Tetragonal Ba2CuNi3P8 from first principles

Ba2CuNi3P8 was modelled from BaNi2P4 (I4/mmm) by replacing 25% of the Ni by Cu in an ordered pattern.

r2SCAN: meta-GGA DFT (VASP), gave the structure
PET-OMat-S: machine-learned potential, relaxed for itself
SOGGA: plane-wave DFT (VASP), relaxed for itself

Computing times, on virtual CPUs of a shared Intel Xeon server
Method | k-points | One run
r2SCAN (VASP) | 6×5×5 | not given
r2SCAN (GPAW) | 6×5×5 | 6.7 min on 8 CPUs
SOGGA (VASP) | 6×5×5 | not given
PET-OMat-S | n/a | under 1 s on 1 CPU
PBEsol+DMFT (w2dynamics) | 6×6×6 | not given
One run is the wall time to compute the 14-atom cell from scratch, at fixed geometry with those k-points, plus any analysis of its bands, orbitals and charges, which differs between methods. DMFT's k-points and times are for primitive cells, which can have fewer atoms, and one run covers its bands and all the iterations of its loop.

The properties listed below are for a state with no moment on Ni. The formation energy's elemental references include orthorhombic P. SOGGA is a GGA for solids, which keeps the gradient expansion to second order. The density of states is a broadened average over interpolated bands, and can be 20% or more from the value at the Fermi level itself.

data_Ba2CuNi3P8
_symmetry_space_group_name_H-M 'P-4m2'
_symmetry_Int_Tables_number 115
_cell_length_a 6.547
_cell_length_b 6.547
_cell_length_c 5.812
_cell_angle_alpha 90
_cell_angle_beta 90
_cell_angle_gamma 90
loop_
_atom_site_label
_atom_site_fract_x
_atom_site_fract_y
_atom_site_fract_z
P1 0.2624 0 0.2616
P2 0.5 0.2448 0.2529
Cu1 0 0 0
Ni1 0.5 0.5 0.5
Ni2 0.5 0.5 0
Ni3 0 0 0.5
Ba1 0 0.5 0.2446

Property | Method and value
Formation energy (eV/atom) | r2SCAN gives −0.709, PET-OMat-S gives −0.614, SOGGA gives −0.682
Volume per atom (Å³) | r2SCAN gives 17.79, PET-OMat-S gives 18.16, SOGGA gives 17.22
Bulk modulus (GPa) | PET-OMat-S gives 93
Density of states within 0.4 eV of E_F (states/eV per atom) | r2SCAN gives 0.31, SOGGA gives 0.31

It has no band gap in r2SCAN, and the states at the Fermi level are mainly Ni d and P p. Dynamical mean-field theory (PBEsol+DMFT in w2dynamics; U = 8.5 eV and J = 0.93 eV on Ni d; a static U of 2 eV on P p) describes the paramagnet at 600 K. Such results depend on U and J, and some true Mott insulators stay metals. The paramagnet is a Fermi liquid. It has a mass enhancement of 1.1 and no large unscreened d moment.

At 0 K, PET-OMat-S finds no imaginary vibration at the zone centre. Its r2SCAN energy of mixing from BaNi2P4 and BaCu2P4 in the I4/mmm structure is −5 meV/atom.